Relaxed structures: Ti2C

In Ti2C, one C atom in 8 was replaced by N, O or P. All runs used one cell of 24 atoms, in which the atoms and the lattice relaxed.

N substituting for C in Ti2C (I41/amd), 1 in 8, relaxed in PBEsol (Quantum ESPRESSO):
{"group": "P2/m", "cell": {"a": 6.024, "b": 6.033, "c": 8.535, "beta": 90.13}, "sites": [["C", "1b", 0, 0.5, 0], ["C", "1c", 0, 0, 0.5], ["C", "1e", 0.5, 0.5, 0], ["C", "4o", 0.2511, 0.2496, 0.2506], ["N", "1g", 0.5, 0, 0.5], ["Ti", "2m", 0.0116, 0, 0.2554], ["Ti", "2m", 0.4891, 0, 0.2586], ["Ti", "2n", 0.0122, 0.5, 0.2449], ["Ti", "2n", 0.4901, 0.5, 0.2443], ["Ti", "4o", 0.2502, 0.2614, 0.0063], ["Ti", "4o", 0.2519, 0.2367, 0.4943]]}

O substituting for C in Ti2C (I41/amd), 1 in 8, relaxed in PBEsol (Quantum ESPRESSO):
{"group": "P2/m", "cell": {"a": 6.014, "b": 6.023, "c": 8.533, "beta": 90.16}, "sites": [["C", "1b", 0, 0.5, 0], ["C", "1c", 0, 0, 0.5], ["C", "1e", 0.5, 0.5, 0], ["C", "4o", 0.2516, 0.2492, 0.2509], ["O", "1g", 0.5, 0, 0.5], ["Ti", "2m", 0.0101, 0, 0.255], ["Ti", "2m", 0.4894, 0, 0.2568], ["Ti", "2n", 0.012, 0.5, 0.2453], ["Ti", "2n", 0.492, 0.5, 0.2448], ["Ti", "4o", 0.2492, 0.2398, 0.4946], ["Ti", "4o", 0.2504, 0.261, 0.0067]]}

P substituting for C in Ti2C (I41/amd), 1 in 8, relaxed in PBEsol (Quantum ESPRESSO):
{"group": "P2/m", "cell": {"a": 6.146, "b": 6.064, "c": 8.703, "beta": 91.2}, "sites": [["C", "1b", 0, 0.5, 0], ["C", "1e", 0.5, 0.5, 0], ["C", "1g", 0.5, 0, 0.5], ["C", "4o", 0.2582, 0.25, 0.2447], ["P", "1c", 0, 0, 0.5], ["Ti", "2m", 0.0245, 0, 0.234], ["Ti", "2m", 0.495, 0, 0.2564], ["Ti", "2n", 0.0197, 0.5, 0.2407], ["Ti", "2n", 0.4926, 0.5, 0.2385], ["Ti", "4o", 0.2517, 0.2635, 0.0059], ["Ti", "4o", 0.2747, 0.2557, 0.4863]]}
